Relaxed structures: CoNiSi4

In CoNiSi4, one Si atom in 16 (10-fold site) was replaced by Zn or Ge. All runs used one cell of 24 atoms, in which the atoms and the lattice relaxed.

Zn substituting for Si (10-fold site) in CoNiSi4 (R-3m), 1 in 16, relaxed in r2SCAN (VASP):
{"group": "R3m", "cell": {"a": 7.566, "c": 18.549}, "sites": [["Co", "3a", 0, 0, 0.5003], ["Co", "9b", 0.1717, 0.3434, 0.8319], ["Ni", "3a", 0, 0, 0.0033], ["Ni", "9b", 0.0002, 0.5001, 0], ["Si", "3a", 0, 0, 0.1268], ["Si", "3a", 0, 0, 0.377], ["Si", "3a", 0, 0, 0.6233], ["Si", "9b", 0.0003, 0.5001, 0.6229], ["Si", "9b", 0.0007, 0.5003, 0.3764], ["Si", "9b", 0.1669, 0.3338, 0.4603], ["Si", "9b", 0.1672, 0.3344, 0.2068], ["Zn", "3a", 0, 0, 0.8744]]}

Zn substituting for Si (10-fold site) in CoNiSi4 (R-3m), 1 in 16, relaxed in PBEsol (VASP):
{"group": "R3m", "cell": {"a": 7.563, "c": 18.556}, "sites": [["Co", "3a", 0, 0, 0.4996], ["Co", "9b", 0.0103, 0.5051, 0.5015], ["Ni", "3a", 0, 0, 0.9967], ["Ni", "9b", 0.1668, 0.3336, 0.3333], ["Si", "3a", 0, 0, 0.3768], ["Si", "3a", 0, 0, 0.6228], ["Si", "3a", 0, 0, 0.8734], ["Si", "9b", 0.0008, 0.5004, 0.1266], ["Si", "9b", 0.0013, 0.5007, 0.8728], ["Si", "9b", 0.1669, 0.3338, 0.9569], ["Si", "9b", 0.1672, 0.3344, 0.7107], ["Zn", "3a", 0, 0, 0.1255]]}

Ge substituting for Si (10-fold site) in CoNiSi4 (R-3m), 1 in 16, relaxed in r2SCAN (VASP):
{"group": "R3m", "cell": {"a": 7.562, "c": 18.554}, "sites": [["Co", "3a", 0, 0, 0.5001], ["Co", "9b", 0.1686, 0.3372, 0.8329], ["Ge", "3a", 0, 0, 0.8738], ["Ni", "3a", 0, 0, 0.0016], ["Ni", "9b", 0.1668, 0.3337, 0.3333], ["Si", "3a", 0, 0, 0.1269], ["Si", "3a", 0, 0, 0.377], ["Si", "3a", 0, 0, 0.6229], ["Si", "9b", 0.0001, 0.5, 0.377], ["Si", "9b", 0.0026, 0.5013, 0.126], ["Si", "9b", 0.1667, 0.3334, 0.2065], ["Si", "9b", 0.1681, 0.3362, 0.9569]]}
